Crystal record: Sc4AgCu2Ga (R-3m)

The starting structure is a calculated one from the Alexandria database (agm004797316).

How was it computed?
r2SCAN: meta-GGA DFT (our DFT code), gave the structure
HSE06: hybrid DFT (our DFT code), at the r2SCAN geometry
PBEsol: plane-wave DFT (our DFT code), relaxed for itself
PET-MAD-S 1.6: machine-learned potential, relaxed for itself

Computing times, on virtual CPUs of a shared AMD EPYC server
Method | k-points | One run
r2SCAN (our DFT code) | 9×9×9 | 96 s on 1 CPU
r2SCAN (VASP) | 9×9×9 | not given
PBEsol (our DFT code) | 9×9×9 | 57 s on 1 CPU
r2SCAN+D3(BJ) (our DFT code) | 9×9×9 | 54 s on 1 CPU
HSE06 (our DFT code) | 9×9×9 | 1.9 min on 16 CPUs
PET-MAD-S 1.6 | n/a | under 1 s on 1 CPU
One run is the wall time to compute the 8-atom cell from scratch, at fixed geometry with those k-points, plus any analysis of its bands, orbitals and charges, which differs between methods.

HSE06 tends to make a metal's bands too wide and its moments too large, so a GGA is often nearer to measurement. The density of states is a broadened average over interpolated bands, and can be 20% or more from the value at the Fermi level itself.

Where are the atoms?
The crystal is trigonal (R-3m). Its primitive cell in POSCAR format:
Sc4AgCu2Ga
1.0
-4.6811 0 0
2.3405 -4.0539 0
2.3405 1.3513 7.6704
Sc Cu Ga Ag
4 2 1 1
Direct
0.2526 0.1263 0.3789
0.7474 0.8737 0.6211
0.7525 0.3763 0.1288
0.2475 0.6237 0.8712
0.4996 0.2498 0.7494
0.5004 0.7502 0.2506
0 0.5 0.5
0 0 0

What does the calculation predict?
Property | Method and value
Formation energy (eV/atom) | r2SCAN gives −0.385, PBEsol gives −0.371, PET-MAD-S 1.6 gives −0.383
Volume per atom (Å³) | r2SCAN gives 18.19, PBEsol gives 17.72, PET-MAD-S 1.6 gives 18.14
Bulk modulus (GPa) | PBEsol gives 94, PET-MAD-S 1.6 gives 83
Density of states at E_F (states/eV per atom) | r2SCAN gives 0.70, HSE06 gives 0.55, PBEsol gives 0.82
Shear modulus (GPa) | PBEsol gives 40, PET-MAD-S 1.6 gives 42
Debye temperature from elasticity (K) | PBEsol gives 339, PET-MAD-S 1.6 gives 348
Highest phonon at Γ (cm⁻¹) | PBEsol gives 227, PET-MAD-S 1.6 gives 226

It has no band gap in r2SCAN, and the states at the Fermi level are mainly Sc d. It has none in HSE06 either.

What is known of its stability?
At 0 K, PBEsol finds no imaginary vibration at the zone centre.